Relaxed structures: Cd4SiSe6

In Cd4SiSe6, one Si atom in 4 was replaced by Al, In or Sb. All runs used one cell of 44 atoms, in which the atoms and the lattice relaxed.

Cd4SiSe6 (Cc), relaxed in r2SCAN:
{"group": "Cc", "cell": {"a": 12.973, "b": 7.438, "c": 12.964, "beta": 110.18}, "sites": [["Cd", "4a", 0.1543, 0.3949, 0.4894], ["Cd", "4a", 0.1784, 0.1078, 0.802], ["Cd", "4a", 0.3637, 0.201, 0.1526], ["Cd", "4a", 0.4967, 0.4288, 0.4964], ["Se", "4a", 0.0485, 0.2334, 0.6098], ["Se", "4a", 0.1134, 0.2432, 0.2897], ["Se", "4a", 0.1738, 0.2501, 0.9887], ["Se", "4a", 0.3548, 0.2269, 0.5552], ["Se", "4a", 0.356, 0.4857, 0.2902], ["Se", "4a", 0.3847, 0.0227, 0.8213], ["Si", "4a", 0.4284, 0.2687, 0.7397]]}

Cd4SiSe6 (Cc), relaxed in PBEsol:
{"group": "Cc", "cell": {"a": 12.811, "b": 7.354, "c": 12.793, "beta": 110.12}, "sites": [["Cd", "4a", 0.154, 0.3945, 0.4878], ["Cd", "4a", 0.1797, 0.1066, 0.8024], ["Cd", "4a", 0.364, 0.1983, 0.1537], ["Cd", "4a", 0.4945, 0.4275, 0.496], ["Se", "4a", 0.0485, 0.2326, 0.6097], ["Se", "4a", 0.116, 0.2458, 0.2868], ["Se", "4a", 0.1734, 0.2494, 0.9892], ["Se", "4a", 0.3527, 0.2195, 0.5534], ["Se", "4a", 0.3527, 0.4843, 0.2895], ["Se", "4a", 0.3881, 0.0206, 0.8266], ["Si", "4a", 0.4289, 0.2682, 0.7399]]}

Al substituting for Si in Cd4SiSe6 (Cc), 1 in 4, relaxed in r2SCAN:
44
Lattice="0.0402 -7.4187 0.0144 -6.4895 3.7443 -0.0052 -4.0644 0.0687 -24.5003" pbc="T T T"
Se -6.148 -5.213 -23.911
Se -3.903 -1.635 -23.173
Cd -6.481 -2.332 -22.693
Al -6.009 -5.611 -21.595
Se -7.141 -0.189 -20.953
Se -3.748 -5.602 -20.878
Cd -9.53 2.951 -20.801
Se -6.956 -3.768 -20.474
Cd -4.225 -4.474 -18.504
Se -3.961 -1.836 -18.505
Cd -6.317 -0.539 -18.424
Se -8.418 -1.993 -17.623
Se -6.163 1.744 -17.033
Cd -8.736 2.321 -16.52
Si -8.275 -1.657 -15.391
Se -2.946 -3.562 -14.788
Se -6.099 -1.735 -14.777
Cd -5.32 0.885 -14.679
Se -2.749 0.185 -14.407
Cd -6.455 -2.861 -12.351
Se -6.21 1.923 -12.39
Cd -2.054 -3.142 -12.282
Se -4.144 -1.628 -11.546
Se -1.871 -5.397 -10.884
Cd -4.497 1.532 -10.389
Si -4.019 -1.941 -9.303
Se -5.168 -3.775 -8.679
Se -1.845 -1.859 -8.687
Cd -7.542 -0.728 -8.547
Se -4.953 -0.11 -8.314
Se -1.935 -5.519 -6.263
Cd -2.222 -0.736 -6.253
Cd -4.263 -4.186 -6.159
Se -6.414 1.745 -5.468
Se -4.117 -1.925 -4.776
Cd -6.704 -1.423 -4.264
Si -6.264 2.048 -3.222
Se -0.921 0.137 -2.578
Se -4.09 1.953 -2.625
Cd -3.288 -2.851 -2.424
Se -0.702 -3.511 -2.211
Se -4.147 -1.787 -0.149
Cd -4.398 0.87 -0.148
Cd -0.004 -6.83 -0.022

Al substituting for Si in Cd4SiSe6 (Cc), 1 in 4, relaxed in PBEsol:
44
Lattice="0.0425 -7.3277 0.0161 -6.4118 3.7008 -0.0099 -4.0294 0.0755 -24.1831" pbc="T T T"
Se -6.1 -5.093 -23.623
Se -3.861 -1.597 -22.869
Cd -6.394 -2.357 -22.402
Al -5.929 -5.557 -21.313
Se -3.643 -5.505 -20.654
Se -7.096 -0.226 -20.703
Cd -9.41 2.93 -20.522
Se -6.847 -3.722 -20.141
Cd -4.192 -4.42 -18.299
Se -3.935 -1.805 -18.259
Cd -6.283 -0.542 -18.192
Se -8.355 -2.018 -17.42
Se -6.102 1.718 -16.821
Cd -8.643 2.316 -16.295
Si -8.184 -1.633 -15.193
Se -2.963 -3.504 -14.604
Se -5.991 -1.722 -14.627
Cd -5.248 0.878 -14.486
Se -2.707 0.17 -14.155
Cd -6.381 -2.81 -12.213
Se -6.152 1.905 -12.227
Cd -2.066 -3.085 -12.127
Se -4.118 -1.541 -11.418
Se -1.852 -5.316 -10.742
Cd -4.45 1.5 -10.246
Si -3.972 -1.905 -9.179
Se -5.149 -3.731 -8.577
Se -1.782 -1.805 -8.609
Cd -7.443 -0.696 -8.431
Se -4.879 -0.082 -8.143
Se -1.924 -5.434 -6.17
Cd -2.2 -0.72 -6.191
Cd -4.246 -4.135 -6.086
Se -6.364 1.68 -5.421
Se -4.071 -1.897 -4.713
Cd -6.627 -1.375 -4.194
Si -6.186 2.03 -3.179
Se -3.996 1.913 -2.629
Se -0.949 0.153 -2.545
Cd -3.235 -2.822 -2.391
Se -0.674 -3.474 -2.11
Cd -4.354 0.865 -0.172
Se -4.09 -1.765 -0.138
Cd -0.009 -6.735 -0.025

In substituting for Si in Cd4SiSe6 (Cc), 1 in 4, spin-polarized, relaxed in r2SCAN:
44
Lattice="0.0437 -7.4404 0.0202 -6.5034 3.7582 -0.0147 -4.0969 0.089 -24.6259" pbc="T T T"
Se -6.197 -5.187 -24.2
Se -3.931 -1.57 -23.28
Cd -6.495 -2.399 -22.908
In -6.029 -5.734 -21.734
Se -7.28 -0.376 -20.965
Se -3.629 -5.545 -20.886
Cd -9.574 3.009 -20.876
Se -6.998 -3.675 -20.564
Se -3.954 -1.829 -18.567
Cd -4.21 -4.473 -18.5
Cd -6.328 -0.57 -18.438
Se -8.437 -2.006 -17.642
Se -6.182 1.744 -17.103
Cd -8.758 2.344 -16.555
Si -8.297 -1.648 -15.414
Se -2.954 -3.559 -14.83
Se -6.12 -1.728 -14.812
Cd -5.347 0.891 -14.727
Se -2.772 0.2 -14.439
Cd -6.471 -2.858 -12.382
Se -6.232 1.945 -12.442
Cd -2.064 -3.135 -12.32
Se -4.159 -1.623 -11.596
Se -1.882 -5.393 -10.926
Cd -4.515 1.558 -10.436
Si -4.037 -1.934 -9.353
Se -5.187 -3.767 -8.731
Se -1.864 -1.848 -8.737
Cd -7.57 -0.7 -8.597
Se -4.974 -0.098 -8.371
Se -1.951 -5.515 -6.306
Cd -2.241 -0.713 -6.311
Cd -4.28 -4.175 -6.214
Se -6.443 1.777 -5.547
Se -4.136 -1.911 -4.827
Cd -6.728 -1.427 -4.314
Si -6.294 2.08 -3.305
Se -4.125 1.988 -2.692
Se -0.953 0.139 -2.642
Cd -3.306 -2.841 -2.479
Se -0.712 -3.494 -2.274
Se -4.161 -1.772 -0.186
Cd -4.465 0.891 -0.233
Cd 0.004 -6.857 -0.117

In substituting for Si in Cd4SiSe6 (Cc), 1 in 4, spin-polarized, relaxed in PBEsol:
44
Lattice="0.0404 -7.3436 0.0187 -6.4265 3.7069 -0.012 -4.0424 0.0823 -24.2908" pbc="T T T"
Se -6.13 -5.106 -23.876
Se -3.852 -1.533 -22.944
Cd -6.339 -2.503 -22.646
In -5.969 -5.768 -21.424
Se -3.534 -5.396 -20.681
Se -7.203 -0.521 -20.687
Cd -9.435 3.039 -20.557
Se -6.844 -3.664 -20.233
Cd -4.182 -4.403 -18.299
Se -3.911 -1.784 -18.308
Cd -6.285 -0.586 -18.152
Se -8.386 -2.034 -17.429
Se -6.112 1.722 -16.875
Cd -8.656 2.318 -16.302
Si -8.209 -1.632 -15.206
Se -6.013 -1.723 -14.659
Se -2.974 -3.503 -14.636
Cd -5.271 0.875 -14.521
Se -2.724 0.182 -14.174
Se -6.17 1.917 -12.267
Cd -2.072 -3.078 -12.156
Cd -6.397 -2.811 -12.238
Se -4.135 -1.54 -11.461
Se -1.862 -5.314 -10.778
Cd -4.46 1.52 -10.283
Si -3.99 -1.902 -9.222
Se -1.799 -1.793 -8.658
Se -5.169 -3.726 -8.622
Cd -7.47 -0.673 -8.47
Se -4.899 -0.076 -8.189
Se -1.94 -5.425 -6.207
Cd -2.217 -0.696 -6.249
Cd -4.266 -4.125 -6.135
Se -6.391 1.705 -5.487
Se -4.09 -1.882 -4.763
Cd -6.65 -1.385 -4.233
Si -6.212 2.057 -3.25
Se -4.026 1.947 -2.683
Se -0.976 0.157 -2.598
Cd -3.251 -2.804 -2.443
Se -0.68 -3.454 -2.166
Se -4.09 -1.749 -0.17
Cd -4.435 0.883 -0.249
Cd -6.405 -3.047 -0.13

Sb substituting for Si in Cd4SiSe6 (Cc), 1 in 4, relaxed in r2SCAN:
44
Lattice="-0.0354 -7.4478 0.0118 -6.515 3.693 -0.005 -4.1082 0.0193 -24.4224" pbc="T T T"
Se -6.309 -5.319 -23.908
Se -4.004 -1.599 -23.043
Cd -6.59 -2.328 -22.617
Sb -6.011 -5.947 -21.447
Se -3.531 -5.505 -20.808
Se -7.631 -0.395 -20.814
Cd -9.548 2.918 -20.678
Se -7.005 -3.853 -20.421
Cd -4.27 -4.5 -18.371
Se -4.023 -1.846 -18.434
Cd -6.44 -0.653 -18.35
Se -8.519 -2.115 -17.539
Se -6.199 1.665 -17.026
Cd -8.777 2.241 -16.435
Si -8.371 -1.754 -15.306
Se -2.99 -3.585 -14.74
Se -6.187 -1.847 -14.727
Cd -5.38 0.768 -14.651
Se -2.781 0.173 -14.338
Se -6.251 1.84 -12.359
Cd -6.523 -2.964 -12.286
Cd -2.078 -3.17 -12.228
Se -4.212 -1.699 -11.521
Se -1.946 -5.451 -10.856
Cd -4.505 1.472 -10.369
Si -4.085 -2.004 -9.277
Se -5.248 -3.84 -8.673
Se -1.906 -1.904 -8.673
Cd -7.618 -0.821 -8.529
Se -5.026 -0.171 -8.298
Se -2.006 -5.569 -6.249
Cd -4.347 -4.249 -6.166
Cd -2.245 -0.765 -6.249
Se -6.429 1.697 -5.465
Se -4.175 -1.972 -4.795
Cd -6.768 -1.481 -4.281
Si -6.315 2.019 -3.224
Se -0.968 0.156 -2.616
Se -4.147 1.945 -2.577
Cd -3.345 -2.892 -2.456
Se -0.742 -3.501 -2.219
Se -4.227 -1.829 -0.169
Cd -6.559 -3.163 -0.143
Cd -4.544 0.819 -0.148

Sb substituting for Si in Cd4SiSe6 (Cc), 1 in 4, relaxed in PBEsol:
44
Lattice="-0.0439 -7.3615 0.0119 -6.4344 3.6424 -0.0074 -4.0689 0.0151 -24.0989" pbc="T T T"
Se -6.264 -5.204 -23.609
Se -3.966 -1.566 -22.735
Cd -6.505 -2.361 -22.324
Sb -5.944 -5.903 -21.164
Se -9.901 -1.798 -20.561
Se -7.572 -0.423 -20.561
Cd -9.415 2.869 -20.395
Se -6.908 -3.806 -20.091
Se -3.994 -1.817 -18.181
Cd -4.25 -4.443 -18.148
Cd -6.402 -0.653 -18.114
Se -8.455 -2.138 -17.337
Se -6.136 1.639 -16.803
Cd -8.678 2.232 -16.206
Si -8.279 -1.737 -15.107
Se -3 -3.522 -14.553
Se -6.079 -1.852 -14.575
Cd -5.312 0.742 -14.455
Se -2.738 0.164 -14.089
Se -6.19 1.808 -12.192
Cd -2.087 -3.122 -12.067
Cd -6.451 -2.931 -12.147
Se -4.191 -1.628 -11.392
Se -1.934 -5.384 -10.715
Cd -4.453 1.421 -10.224
Si -4.039 -1.986 -9.151
Se -5.232 -3.816 -8.573
Se -1.844 -1.871 -8.593
Cd -7.518 -0.82 -8.412
Se -4.955 -0.163 -8.124
Se -1.999 -5.507 -6.158
Cd -2.218 -0.767 -6.183
Cd -4.332 -4.22 -6.091
Se -6.369 1.612 -5.413
Se -4.131 -1.963 -4.738
Cd -6.692 -1.449 -4.213
Si -6.235 1.987 -3.176
Se -0.995 0.169 -2.587
Se -4.052 1.9 -2.568
Cd -3.299 -2.87 -2.42
Se -0.721 -3.474 -2.123
Se -4.182 -1.811 -0.16
Cd -4.487 0.817 -0.153
Cd -0.067 -6.754 -0.141
